Relaxed structures: SiC

Hydrostatic pressure was applied to SiC. The atoms and the lattice relaxed at each pressure.

SiC (P63mc), at 5 GPa, relaxed in PBE (VASP):
{"group": "P6_3mc", "cell": {"a": 3.069, "c": 5.036}, "sites": [["C", "2b", "1/3", "2/3", 0.8754], ["Si", "2b", "1/3", "2/3", 0.4996]]}

SiC (P63mc), at 15 GPa, relaxed in PBE (VASP):
{"group": "P6_3mc", "cell": {"a": 3.029, "c": 4.968}, "sites": [["C", "2b", "1/3", "2/3", 0.8754], ["Si", "2b", "1/3", "2/3", 0.4996]]}
